Hexagonal Sc3CoAl3Ga2 from first principles

Sc3CoAl3Ga2 was modelled from Sc3CoAl3Ge2 (P-62m) by replacing Ge by Ga.

How was it computed?
We optimised the atoms and lattice with plane-wave r2SCAN in our DFT code, keeping the symmetry. For comparison we relaxed it with the hybrid HSE06 (our DFT code) and PBEsol (our DFT code).

Computing times, on virtual CPUs of a shared AMD EPYC server
Method | k-points | One run
r2SCAN (our DFT code) | 6×6×8 | 55 s on 1 CPU
PBEsol (our DFT code) | 6×6×8 | 31 s on 1 CPU
r2SCAN+rVV10 (our DFT code) | 6×6×8 | 37 s on 1 CPU
HSE06 (our DFT code) | 6×6×8 | 56 s on 6 CPUs
HSE12s (our DFT code) | 6×6×8 | 70 s on 6 CPUs
PBEsol+DMFT (w2dynamics) | 10×8×8 | not given
One run is the wall time to compute the 9-atom cell from scratch, at fixed geometry with those k-points, plus any analysis of its bands, orbitals and charges, which differs between methods. DMFT's k-points and times are for primitive cells, which can have fewer atoms, and one run covers its bands and all the iterations of its loop.

The properties listed below are for a state with no moment on Co. The resistivity is only the part that phonons cause in a perfect, ordered crystal, by the Boltzmann equation with harmonic phonons and no thermal expansion. In tests, half of 74 compounds measured 1.1 to 2 times r2SCAN's value, or 1.2 to 2.1 times PBEsol's, in part from their defects. A quarter measured more, carbides often several times as much, and a few about a third less than was computed. The mean over directions is the inverse of the mean conductivity, and is near a polycrystal's value. HSE06 tends to make a metal's bands too wide and its moments too large, so a GGA is often nearer to measurement.

What does the calculation predict?
Property | r2SCAN | HSE06 | PBEsol
Formation energy (eV/atom) | −0.686 | −0.648 | −0.672
Volume per atom (Å³) | 16.97 | 17.03 | 16.68
Resistivity from phonons at 300 K (mean over directions), in μΩ cm | 28.9 | n/a | 31.1
Bulk modulus (GPa) | n/a | n/a | 104

It has no band gap in r2SCAN. It has none in HSE06 or HSE12s either. GAM in the program VASP disagrees on the formation energy, giving −0.467 eV/atom. Dynamical mean-field theory (PBEsol+DMFT in w2dynamics; U = 7.3 eV and J = 0.88 eV on Co d) describes the paramagnet at 600 K. Such results depend on U and J. The paramagnet is a Fermi liquid. It has a mass enhancement of 1.1 and no large unscreened d moment.

What is known of its stability?
At 0 K, r2SCAN finds no imaginary vibration in a supercell of 108 atoms.

Where are the atoms?
The crystal is hexagonal (P-62m). Its primitive cell in fractional coordinates:
a, b, c = 6.607, 6.607, 4.04 Å; α, β, γ = 90°, 90°, 120°
Al 0.7675 0 0.5
Al 0.2325 0.2325 0.5
Al 0 0.7675 0.5
Sc 0.4076 0 0
Sc 0.5924 0.5924 0
Sc 0 0.4076 0
Co 0 0 0
Ga 0.3333 0.6667 0.5
Ga 0.6667 0.3333 0.5